Relaxed structures: VNi3Se4

In VNi3Se4, one Ni atom in 12 was replaced by Cr or Pt. All runs used one cell of 32 atoms, in which the atoms and the lattice relaxed.

VNi3Se4 (P-43m), relaxed in PBEsol:
{"group": "P-43m", "cell": {"a": 5.327}, "sites": [["Ni", "3c", 0, 0.5, 0.5], ["Se", "4e", 0.2459, 0.2459, 0.7541], ["V", "1b", 0.5, 0.5, 0.5]]}

VNi3Se4 (P-43m), relaxed in HSE12:
{"group": "P-43m", "cell": {"a": 5.426}, "sites": [["Ni", "3c", 0, 0.5, 0.5], ["Se", "4e", 0.2565, 0.2565, 0.7435], ["V", "1b", 0.5, 0.5, 0.5]]}

VNi3Se4 (P-43m), relaxed in HSE06:
{"group": "P-43m", "cell": {"a": 5.424}, "sites": [["Ni", "3c", 0, 0.5, 0.5], ["Se", "4e", 0.2549, 0.2549, 0.7451], ["V", "1b", 0.5, 0.5, 0.5]]}

Cr substituting for Ni in VNi3Se4 (P-43m), 1 in 12, spin-polarized, relaxed in PBEsol:
{"group": "I-42m", "cell": {"a": 10.626, "c": 10.712}, "sites": [["Cr", "2b", 0, 0, 0.5], ["Ni", "2a", 0, 0, 0], ["Ni", "4c", 0, 0.5, 0], ["Ni", "16j", 0.0075, 0.2479, 0.745], ["Se", "8i", 0.1281, 0.1281, 0.8794], ["Se", "8i", 0.1288, 0.1288, 0.3778], ["Se", "16j", 0.121, 0.3679, 0.1238], ["V", "4d", 0, 0.5, 0.25], ["V", "4e", 0, 0, 0.2456]]}

Pt substituting for Ni in VNi3Se4 (P-43m), 1 in 12, relaxed in PBEsol:
{"group": "I-42m", "cell": {"a": 10.69, "c": 10.752}, "sites": [["Ni", "2a", 0, 0, 0], ["Ni", "4c", 0, 0.5, 0], ["Ni", "16j", 0.0001, 0.2517, 0.2434], ["Pt", "2b", 0, 0, 0.5], ["Se", "8i", 0.1273, 0.1273, 0.8795], ["Se", "8i", 0.1314, 0.1314, 0.3639], ["Se", "16j", 0.1233, 0.3707, 0.6232], ["V", "4d", 0, 0.5, 0.25], ["V", "4e", 0, 0, 0.2457]]}

Pt substituting for Ni in VNi3Se4 (P-43m), 1 in 12, relaxed in HSE06:
{"group": "I-42m", "cell": {"a": 10.868, "c": 10.948}, "sites": [["Ni", "2a", 0, 0, 0], ["Ni", "4c", 0, 0.5, 0], ["Ni", "16j", 0.0001, 0.2603, 0.2439], ["Pt", "2b", 0, 0, 0.5], ["Se", "8i", 0.1218, 0.1218, 0.8718], ["Se", "8i", 0.1252, 0.1252, 0.355], ["Se", "16j", 0.1208, 0.3726, 0.6224], ["V", "4d", 0, 0.5, 0.25], ["V", "4e", 0, 0, 0.2437]]}
